Relaxed structures from a DFT study of Cd on Zn's site in ZnO (P63mc)

They can include metastable forms and reference structures, such as a clean host or a free molecule. Learned potentials proposed many of the starting structures, and made any amorphous part.

A periodic cell (CdO36Zn35), relaxed in r2SCAN:
72
Lattice="9.7064 0 0 4.8532 8.406 0 0 0 10.4233" pbc="T T T"
Zn 3.283 1.881 0.007
Zn 6.458 1.884 0.007
Cd 9.734 1.887 0.01
Zn 8.078 4.706 0.011
Zn 11.35 4.711 0.009
Zn 6.49 7.454 0.009
Zn 12.939 7.464 0.01
O 3.221 1.866 1.982
O 6.462 1.867 1.982
O 4.841 4.67 1.973
O 8.077 4.669 1.986
O 11.311 4.668 1.984
O 6.457 7.475 1.984
O 9.695 7.471 1.967
O 12.93 7.476 1.984
O 9.696 1.87 2.18
Zn 4.84 0.927 2.603
Zn 3.224 3.734 2.606
Zn 6.453 3.736 2.608
Zn 4.839 6.534 2.609
Zn 8.078 6.54 2.605
Zn 11.306 6.539 2.606
Zn 1.631 0.917 2.663
Zn 8.05 0.918 2.661
Zn 9.692 3.767 2.663
O 1.635 0.943 4.631
O 4.859 0.944 4.573
O 8.083 0.944 4.63
O 3.247 3.754 4.576
O 6.468 3.755 4.577
O 9.712 3.764 4.632
O 4.857 6.547 4.578
O 8.096 6.555 4.574
O 11.325 6.555 4.575
Zn 3.259 1.894 5.212
Zn 6.462 1.893 5.211
Zn 9.713 1.883 5.218
Zn 4.859 4.687 5.225
Zn 8.079 4.694 5.211
Zn 11.347 4.694 5.212
Zn 6.477 7.471 5.212
Zn 9.712 7.488 5.214
Zn 12.948 7.472 5.212
O 3.241 1.879 7.178
O 6.444 1.88 7.177
O 9.696 1.87 7.211
O 4.84 4.671 7.197
O 8.056 4.678 7.178
O 11.331 4.678 7.179
O 6.455 7.451 7.178
O 9.694 7.471 7.186
O 12.932 7.454 7.178
Zn 1.627 0.919 7.77
Zn 4.841 0.931 7.824
Zn 8.055 0.921 7.773
Zn 3.222 3.733 7.829
Zn 6.455 3.735 7.827
Zn 9.691 3.763 7.772
Zn 4.838 6.537 7.829
Zn 8.075 6.537 7.825
Zn 11.31 6.537 7.824
O 1.777 0.855 9.723
O 7.967 0.871 9.73
O 9.712 3.92 9.727
O 4.867 0.939 9.79
O 3.241 3.746 9.804
O 6.476 3.747 9.803
O 4.857 6.55 9.804
O 8.101 6.552 9.791
O 11.329 6.555 9.79
Zn 4.86 4.684 10.422
Zn 9.715 7.483 10.41

A periodic cell (CdO36Zn35, charge +2), relaxed in r2SCAN:
72
Lattice="9.7064 0 0 4.8532 8.406 0 0 0 10.4233" pbc="T T T"
Zn 4.858 4.561 0.014
Zn 6.362 7.387 0.016
Zn 13.075 7.357 0.017
Zn 9.714 7.49 0.022
Zn 3.396 1.983 0.116
Zn 6.274 1.979 0.124
Cd 9.643 2.412 0.32
O 8.081 4.671 1.935
O 11.324 4.671 1.935
O 3.202 1.818 1.99
O 6.488 1.813 1.996
O 4.851 4.578 1.974
O 6.438 7.457 1.958
O 9.703 7.474 1.981
O 12.975 7.451 1.956
O 9.694 1.902 2.338
Zn 3.195 3.719 2.641
Zn 6.5 3.716 2.643
Zn 4.855 6.457 2.616
Zn 8.075 6.546 2.601
Zn 11.328 6.546 2.599
Zn 1.619 0.861 2.699
Zn 4.838 0.895 2.695
Zn 8.067 0.852 2.706
Zn 9.703 3.889 2.741
O 1.627 0.915 4.65
O 4.852 0.95 4.638
O 3.222 3.707 4.591
O 6.487 3.702 4.593
O 4.86 6.481 4.567
O 8.09 6.558 4.554
O 11.33 6.559 4.554
O 8.078 0.907 4.656
O 9.708 3.832 4.661
Zn 9.705 1.927 5.112
Zn 4.856 4.622 5.207
Zn 8.051 4.717 5.228
Zn 11.366 4.718 5.231
Zn 6.46 7.433 5.2
Zn 12.967 7.424 5.206
Zn 9.71 7.461 5.208
Zn 3.227 1.862 5.268
Zn 6.479 1.859 5.27
O 9.701 1.987 7.095
O 4.851 4.58 7.179
O 8.029 4.731 7.187
O 11.364 4.723 7.19
O 6.428 7.45 7.166
O 12.977 7.439 7.173
O 9.705 7.474 7.181
O 3.189 1.827 7.27
O 6.512 1.819 7.274
Zn 1.517 0.92 7.641
Zn 8.188 0.912 7.635
Zn 9.692 3.84 7.691
Zn 4.845 0.918 7.787
Zn 3.207 3.72 7.795
Zn 6.488 3.714 7.796
Zn 4.854 6.451 7.777
Zn 8.069 6.589 7.791
Zn 11.331 6.58 7.8
O 8.947 0.63 9.565
O 0.796 0.668 9.579
O 9.702 4.168 9.639
O 4.839 0.959 9.79
O 3.166 3.704 9.793
O 6.546 3.69 9.794
O 4.873 6.336 9.752
O 8.04 6.723 9.774
O 11.384 6.719 9.781
Zn 8.021 4.869 10.393
Zn 11.382 4.859 10.394

A periodic cell (CdO70Zn69), relaxed in r2SCAN:
140
Lattice="9.7064 5.604 -5.2116 3.2355 11.208 5.2116 11.3242 -2.802 5.2116" pbc="T T T"
O 8.089 4.667 -3.23
O 11.326 4.673 -3.225
O 9.704 7.47 -3.033
Zn 6.47 3.73 -2.605
Zn 9.71 3.743 -2.595
Zn 8.056 6.518 -2.557
Zn 11.352 6.523 -2.549
O 1.783 0.841 -0.688
O 19.255 3.643 -0.685
O 6.472 3.736 -0.629
O 9.706 3.746 -0.621
O 12.93 3.738 -0.628
O 16.135 3.734 -0.638
O 8.08 6.532 -0.585
O 11.345 6.538 -0.578
O 14.566 6.548 -0.629
O 12.949 9.343 -0.626
O 9.717 9.358 -0.578
O 11.338 12.141 -0.629
Zn 3.296 1.864 0.009
Zn 6.496 1.873 0.003
Zn 9.713 1.878 -0.003
Zn 12.954 1.873 -0.001
Zn 4.859 4.673 0
Zn 8.085 4.663 0.019
Zn 11.325 4.668 0.022
Zn 14.539 4.682 -0.004
Zn 17.741 4.67 0.004
Zn 6.463 7.471 0.019
Zn 9.711 7.474 0.004
Zn 12.962 7.485 0.02
Zn 16.181 7.477 0.01
Zn 8.087 10.274 0.022
Zn 11.346 10.283 0.02
Zn 14.561 10.273 0.019
Zn 12.951 13.073 0.01
O 4.845 -0.934 1.972
O 3.236 1.865 1.985
O 6.471 1.87 1.982
O 9.69 1.877 1.967
O 12.962 1.879 1.969
O 16.184 1.871 1.976
O 1.617 4.669 1.985
O 4.849 4.666 1.979
O 8.078 4.665 1.991
O 11.321 4.666 1.995
O 14.562 4.677 1.973
O 17.793 4.67 1.981
O 6.462 7.465 1.99
O 9.706 7.471 1.986
O 12.95 7.477 1.994
O 16.189 7.476 1.987
O 19.417 7.471 1.986
O 8.084 10.274 1.995
O 11.332 10.278 1.994
O 14.562 10.275 1.995
O 17.791 10.275 1.987
O 9.714 13.075 1.972
O 12.952 13.082 1.987
O 16.177 13.07 1.987
Zn 4.859 0.929 2.603
Zn 8.086 0.932 2.61
Zn 14.567 0.938 2.609
Zn 11.325 0.967 2.567
Zn 3.234 3.732 2.606
Zn 6.462 3.733 2.616
Zn 9.698 3.736 2.614
Zn 12.948 3.742 2.609
Zn 16.172 3.736 2.606
Zn 4.847 6.529 2.616
Zn 8.086 6.536 2.604
Zn 11.327 6.54 2.606
Zn 14.569 6.539 2.606
Zn 17.804 6.534 2.617
Zn 6.468 9.332 2.615
Zn 9.71 9.34 2.606
Zn 12.945 9.342 2.623
Zn 16.18 9.341 2.625
Zn 19.409 9.342 2.609
Zn 8.097 12.144 2.609
Zn 11.33 12.149 2.606
Zn 14.564 12.141 2.626
Zn 17.8 12.143 2.609
Zn 16.179 14.938 2.609
Zn 21.032 6.567 2.662
O 11.327 1.12 4.524
O 8.091 0.935 4.59
O 14.561 0.933 4.59
O 6.467 3.738 4.594
O 16.179 3.735 4.583
O 9.688 3.771 4.588
O 12.96 3.777 4.583
O 4.855 6.531 4.594
O 8.094 6.54 4.582
O 11.329 6.544 4.582
O 14.574 6.548 4.578
O 17.804 6.531 4.59
O 3.239 9.338 4.591
O 6.493 9.305 4.588
O 9.715 9.339 4.582
O 12.951 9.345 4.599
O 16.18 9.346 4.603
O 19.41 9.328 4.584
O 8.135 12.136 4.583
O 11.34 12.148 4.578
O 14.566 12.14 4.604
O 17.799 12.144 4.582
O 21.009 12.105 4.574
Cd 11.329 -0.934 5.208
Zn 9.683 1.913 5.223
Zn 12.97 1.919 5.221
Zn 8.074 4.686 5.221
Zn 11.322 4.675 5.204
Zn 14.577 4.688 5.215
Zn 6.48 7.45 5.221
Zn 9.71 7.473 5.205
Zn 12.95 7.468 5.2
Zn 16.19 7.473 5.209
Zn 4.881 10.23 5.223
Zn 21.033 10.248 5.208
Zn 8.093 10.268 5.204
Zn 11.326 10.282 5.2
Zn 14.562 10.275 5.235
Zn 17.807 10.282 5.211
Zn 22.623 13.026 5.217
Zn 19.418 13.078 5.206
O 11.321 4.66 7.184
O 14.562 4.667 7.194
O 9.707 7.47 7.185
O 12.943 7.452 7.174
O 16.177 7.452 7.179
O 11.308 10.284 7.174
O 14.56 10.274 7.227
O 17.815 10.285 7.18
Zn 12.943 3.739 7.814
Zn 11.322 6.529 7.808
Zn 14.558 6.535 7.822
Zn 9.7 9.339 7.808
Zn 12.912 9.322 7.782
Zn 16.207 9.323 7.778

A periodic cell (CdO36Zn35), relaxed in HSE06:
72
Lattice="9.7064 0 0 4.8532 8.406 0 0 0 10.4233" pbc="T T T"
Zn 3.267 1.873 0.004
Zn 6.45 1.875 0.005
Cd 9.718 1.881 0.006
Zn 8.076 4.702 0.006
Zn 11.338 4.706 0.004
Zn 6.487 7.457 0.005
Zn 12.93 7.461 0.005
O 3.226 1.871 1.983
O 6.47 1.872 1.984
O 4.847 4.675 1.974
O 8.086 4.672 1.985
O 11.315 4.673 1.983
O 6.465 7.481 1.985
O 9.701 7.477 1.971
O 12.937 7.482 1.984
O 9.702 1.873 2.162
Zn 4.848 0.934 2.602
Zn 3.23 3.74 2.604
Zn 6.462 3.74 2.606
Zn 4.846 6.54 2.606
Zn 8.086 6.544 2.603
Zn 11.315 6.544 2.603
Zn 1.635 0.924 2.662
Zn 8.06 0.925 2.659
Zn 9.7 3.767 2.661
O 1.628 0.937 4.632
O 4.853 0.939 4.575
O 8.077 0.937 4.631
O 3.239 3.748 4.578
O 6.463 3.748 4.579
O 9.705 3.759 4.632
O 4.851 6.541 4.579
O 8.09 6.549 4.576
O 11.32 6.549 4.576
Zn 3.25 1.886 5.212
Zn 6.457 1.886 5.213
Zn 9.706 1.879 5.216
Zn 4.852 4.68 5.221
Zn 8.074 4.688 5.212
Zn 11.338 4.689 5.212
Zn 6.47 7.465 5.212
Zn 9.706 7.482 5.213
Zn 12.941 7.467 5.213
O 3.247 1.885 7.18
O 6.452 1.884 7.181
O 9.704 1.874 7.214
O 4.848 4.675 7.197
O 8.066 4.683 7.18
O 11.337 4.683 7.18
O 6.463 7.457 7.18
O 9.701 7.477 7.187
O 12.939 7.46 7.181
Zn 1.637 0.924 7.772
Zn 4.848 0.936 7.822
Zn 8.062 0.926 7.776
Zn 3.229 3.74 7.825
Zn 6.464 3.74 7.824
Zn 9.7 3.768 7.772
Zn 4.846 6.541 7.824
Zn 8.084 6.543 7.823
Zn 11.317 6.543 7.822
O 1.748 0.866 9.734
O 7.971 0.873 9.738
O 9.706 3.894 9.734
O 4.858 0.937 9.794
O 3.233 3.741 9.806
O 6.472 3.743 9.806
O 4.853 6.547 9.805
O 8.093 6.547 9.793
O 11.322 6.551 9.793
Zn 4.853 4.678 10.421
Zn 9.707 7.48 10.411

A periodic cell (CdO36Zn35, charge +2), relaxed in HSE06:
72
Lattice="9.7064 0 0 4.8532 8.406 0 0 0 10.4233" pbc="T T T"
Zn 4.855 4.573 0.019
Zn 6.353 7.372 0.02
Zn 13.065 7.356 0.021
Zn 9.708 7.491 0.02
Zn 3.419 1.995 0.116
Zn 6.267 1.994 0.118
Cd 9.659 2.391 0.322
O 8.083 4.673 1.946
O 11.322 4.672 1.945
O 3.207 1.826 1.986
O 6.493 1.824 1.984
O 4.851 4.586 1.979
O 6.436 7.463 1.96
O 9.703 7.477 1.979
O 12.97 7.459 1.959
O 9.697 1.903 2.322
Zn 3.201 3.726 2.648
Zn 6.499 3.723 2.648
Zn 4.85 6.465 2.616
Zn 11.329 6.549 2.598
Zn 8.076 6.551 2.599
Zn 1.622 0.871 2.697
Zn 4.848 0.9 2.683
Zn 8.069 0.863 2.705
Zn 9.704 3.884 2.749
O 1.63 0.915 4.645
O 4.854 0.945 4.628
O 3.225 3.709 4.599
O 6.486 3.705 4.6
O 4.855 6.485 4.568
O 8.085 6.553 4.557
O 11.328 6.552 4.555
O 8.077 0.911 4.652
O 9.707 3.824 4.664
Zn 9.707 1.918 5.105
Zn 4.856 4.626 5.212
Zn 8.051 4.713 5.233
Zn 11.363 4.712 5.233
Zn 6.455 7.434 5.194
Zn 12.96 7.427 5.196
Zn 9.709 7.458 5.205
Zn 3.232 1.861 5.258
Zn 6.475 1.858 5.262
O 9.7 1.984 7.086
O 4.852 4.589 7.186
O 8.038 4.724 7.195
O 11.366 4.723 7.194
O 6.43 7.447 7.163
O 12.976 7.439 7.165
O 9.703 7.473 7.184
O 3.189 1.825 7.264
O 6.511 1.821 7.269
Zn 1.509 0.918 7.615
Zn 8.19 0.909 7.611
Zn 9.702 3.835 7.7
Zn 4.848 0.919 7.785
Zn 3.213 3.718 7.797
Zn 6.487 3.714 7.798
Zn 4.852 6.458 7.783
Zn 8.069 6.585 7.797
Zn 11.334 6.583 7.798
O 8.966 0.635 9.564
O 0.761 0.658 9.575
O 9.702 4.134 9.655
O 4.845 0.963 9.795
O 3.174 3.708 9.799
O 6.539 3.703 9.8
O 4.861 6.343 9.76
O 8.037 6.709 9.784
O 11.377 6.704 9.786
Zn 11.374 4.844 10.398
Zn 8.031 4.858 10.399

A periodic cell (CdO36Zn35, charge +2), relaxed in DD-RSH-CAM:
72
Lattice="9.7064 0 0 4.8532 8.406 0 0 0 10.4233" pbc="T T T"
Zn 4.855 4.591 0.02
Zn 13.063 7.349 0.021
Zn 6.353 7.36 0.02
Zn 9.706 7.495 0.017
Zn 3.422 2.001 0.118
Zn 6.262 2.001 0.12
Cd 9.666 2.357 0.316
O 8.087 4.674 1.948
O 11.319 4.673 1.949
O 3.209 1.834 1.988
O 6.491 1.832 1.986
O 4.851 4.597 1.981
O 6.437 7.469 1.962
O 9.703 7.48 1.979
O 12.969 7.467 1.961
O 9.698 1.904 2.323
Zn 3.204 3.733 2.648
Zn 6.497 3.731 2.648
Zn 4.85 6.476 2.619
Zn 8.077 6.553 2.598
Zn 11.328 6.551 2.597
Zn 1.625 0.879 2.704
Zn 4.848 0.903 2.679
Zn 8.068 0.872 2.71
Zn 9.704 3.877 2.748
O 1.631 0.916 4.649
O 4.855 0.942 4.626
O 3.225 3.713 4.601
O 6.485 3.71 4.601
O 4.855 6.489 4.57
O 8.087 6.55 4.558
O 11.327 6.549 4.556
O 8.077 0.912 4.654
O 9.707 3.823 4.662
Zn 9.707 1.92 5.104
Zn 4.856 4.63 5.214
Zn 8.055 4.71 5.236
Zn 11.359 4.71 5.235
Zn 6.458 7.433 5.191
Zn 12.956 7.427 5.193
Zn 9.708 7.457 5.207
Zn 3.236 1.863 5.253
Zn 6.472 1.861 5.257
O 9.7 1.98 7.079
O 4.852 4.594 7.189
O 8.041 4.722 7.198
O 11.364 4.721 7.197
O 6.433 7.444 7.159
O 12.973 7.438 7.16
O 9.703 7.475 7.189
O 3.189 1.828 7.26
O 6.509 1.823 7.264
Zn 1.506 0.914 7.594
Zn 8.192 0.907 7.591
Zn 9.703 3.832 7.702
Zn 4.847 0.921 7.789
Zn 3.215 3.72 7.8
Zn 6.486 3.716 7.801
Zn 4.851 6.464 7.783
Zn 8.069 6.583 7.798
Zn 11.335 6.582 7.799
O 8.979 0.622 9.55
O 0.748 0.642 9.56
O 9.703 4.11 9.663
O 4.846 0.969 9.803
O 3.183 3.714 9.806
O 6.528 3.71 9.808
O 4.858 6.353 9.762
O 8.038 6.695 9.789
O 11.374 6.691 9.791
Zn 8.04 4.844 10.398
Zn 11.367 4.832 10.398

A periodic cell (CdO36Zn35), relaxed in DD-RSH-CAM:
72
Lattice="9.7064 0 0 4.8532 8.406 0 0 0 10.4233" pbc="T T T"
Zn 3.265 1.873 0.003
Zn 6.444 1.874 0.003
Cd 9.711 1.879 0.005
Zn 8.074 4.704 0.004
Zn 11.337 4.706 0.003
Zn 6.487 7.455 0.004
Zn 12.926 7.457 0.003
O 3.229 1.871 1.985
O 6.471 1.872 1.986
O 4.849 4.676 1.976
O 8.088 4.674 1.986
O 11.316 4.675 1.985
O 6.468 7.481 1.986
O 9.702 7.478 1.975
O 12.938 7.482 1.986
O 9.703 1.874 2.166
Zn 4.85 0.936 2.603
Zn 3.231 3.741 2.602
Zn 6.465 3.742 2.603
Zn 4.848 6.542 2.603
Zn 8.088 6.545 2.603
Zn 11.317 6.546 2.603
Zn 1.636 0.926 2.661
Zn 8.063 0.927 2.659
Zn 9.702 3.767 2.66
O 1.626 0.936 4.632
O 4.852 0.939 4.578
O 8.077 0.936 4.631
O 3.237 3.746 4.579
O 6.464 3.746 4.58
O 9.704 3.756 4.632
O 4.851 6.541 4.58
O 8.089 6.547 4.578
O 11.32 6.548 4.578
Zn 3.248 1.884 5.212
Zn 6.457 1.884 5.212
Zn 9.705 1.877 5.218
Zn 4.851 4.678 5.217
Zn 8.073 4.686 5.212
Zn 11.336 4.686 5.212
Zn 6.469 7.465 5.212
Zn 9.705 7.48 5.211
Zn 12.94 7.466 5.212
O 3.248 1.885 7.181
O 6.453 1.884 7.182
O 9.704 1.875 7.216
O 4.849 4.676 7.196
O 8.068 4.684 7.181
O 11.338 4.684 7.182
O 6.466 7.459 7.181
O 9.703 7.478 7.189
O 12.94 7.461 7.182
Zn 1.638 0.925 7.772
Zn 4.85 0.938 7.819
Zn 8.062 0.927 7.775
Zn 3.232 3.742 7.822
Zn 6.465 3.742 7.822
Zn 9.702 3.77 7.773
Zn 4.849 6.542 7.822
Zn 8.085 6.544 7.82
Zn 11.319 6.545 7.819
O 1.752 0.863 9.734
O 7.959 0.867 9.737
O 9.705 3.9 9.734
O 4.854 0.936 9.793
O 3.233 3.742 9.805
O 6.471 3.743 9.805
O 4.852 6.546 9.805
O 8.093 6.548 9.793
O 11.319 6.55 9.793
Zn 4.852 4.678 10.421
Zn 9.706 7.48 10.414
